Relaxed structures: BaB6

In BaB6, every Ba atom was replaced by K, Ca, Sr or La. Each began in the structure of BaB6, and the atoms and the lattice relaxed within its symmetry.

BaB6 (Pm-3m), relaxed in optB88-vdW (CP2K):
{"group": "Pm-3m", "cell": {"a": 4.281}, "sites": [["B", "6f", 0.205, 0.5, 0.5], ["Ba", "1a", 0, 0, 0]]}

CaB6 (Pm-3m), held on the lattice of BaB6, relaxed in r2SCAN (VASP):
{"group": "Pm-3m", "cell": {"a": 4.268}, "sites": [["B", "6f", 0.2039, 0.5, 0.5], ["Ca", "1a", 0, 0, 0]]}

CaB6 (Pm-3m), held on the lattice of BaB6, relaxed in LDA (Quantum ESPRESSO):
{"group": "Pm-3m", "cell": {"a": 4.216}, "sites": [["B", "6f", 0.2035, 0.5, 0.5], ["Ca", "1a", 0, 0, 0]]}
